Cubic Zn3CuO4 from first principles

This crystal was built from ZnO (Fm-3m) by replacing 25% of the Zn by Cu in an ordered pattern.

How was it computed?
We optimised the atoms and lattice with plane-wave PBEsol in VASP, keeping the symmetry. We then ran the hybrid HSE06 (VASP) on the result. For comparison we relaxed it with the machine-learned potential SevenNet-l3i5.

Computing times, on virtual CPUs of a shared Intel Xeon server
Method | k-points | One run
PBEsol (VASP) | 9×9×9 | not given
r2SCAN (Quantum ESPRESSO) | 9×9×9 | 3.4 min on 12 CPUs
HSE06 (VASP) | 8×8×8 | not given
RPA@r2SCAN (VASP) | n/a | not given
SevenNet-l3i5 | n/a | under 1 s on 1 CPU
PBEsol+DMFT (w2dynamics) | 16×16×16 | not given
One run is the wall time to compute the 8-atom cell from scratch, at fixed geometry with those k-points, plus any analysis of its bands, orbitals and charges, which differs between methods. HSE06 (VASP) takes its exact exchange from every second k-point along each axis. The RPA's time for a cell covers about twenty starts of its program, on the primitive cell and several k-meshes, which count as one run. DMFT's k-points and times are for primitive cells, which can have fewer atoms, and one run covers its bands and all the iterations of its loop.

A machine-learned potential finds that this structure, once disturbed, distorts and gains at least 14 meV per atom. HSE06 tends to make a metal's bands too wide and its moments too large, so a GGA is often nearer to measurement. The density of states is a broadened average over interpolated bands, and can be 20% or more from the value at the Fermi level itself.

Where are the atoms?
The crystal is cubic (Pm-3m). Its primitive cell in extended XYZ format, in Å:
8
Lattice="-4.2511 0 0 0 0 4.2511 0 4.2511 0" pbc="T T T"
O -2.126 2.126 2.126
O -2.126 0 0
O 0 0 2.126
O 0 2.126 0
Cu 0 0 0
Zn 0 2.126 2.126
Zn -2.126 2.126 0
Zn -2.126 0 2.126

What is known of its stability?
At 0 K, local-orbital vdW-DF-C09 in the program SIESTA finds no imaginary vibration at the zone centre, though SevenNet-l3i5 finds it unstable, with imaginary vibration in a supercell of 64 atoms (down to 239i cm⁻¹). The RPA's numerical error is about 5 meV per atom in a crystal with a clear gap and 15 in one without, or at times three times that, so it doesn't resolve smaller differences. In RPA@r2SCAN (VASP), at the PBEsol geometry and so with some strain energy, this crystal's formation energy from the elements is −1.357 eV/atom.

What does the calculation predict?
Formation energy (eV/atom): PBEsol gives −1.161, SevenNet-l3i5 gives −1.073
Volume per atom (Å³): PBEsol gives 9.60, SevenNet-l3i5 gives 10.01
Bulk modulus (GPa): PBEsol gives 192, SevenNet-l3i5 gives 170
Density of states within 0.4 eV of E_F (states/eV per atom): PBEsol gives 0.19, HSE06 gives 0.10
Shear modulus (GPa): PBEsol gives 64, SevenNet-l3i5 gives 54

It has no band gap in PBEsol, and the states at the Fermi level are mainly Cu d and O p. It has none in HSE06 either. Local-orbital vdW-DF-C09 in the program SIESTA disagrees on the formation energy, giving −1.490 eV/atom. Dynamical mean-field theory (PBEsol+DMFT in w2dynamics; U = 9.4 eV and J = 0.98 eV on Cu d; a static U of 8 eV on O p) describes the paramagnet at 600 K. Such results depend on U and J, and a gap is typically 0.6 eV off. The paramagnet is an insulator, whose gap is set by a wide band with few states. It has a gap of about 2.7 eV and unscreened d moments of up to 0.9 μB.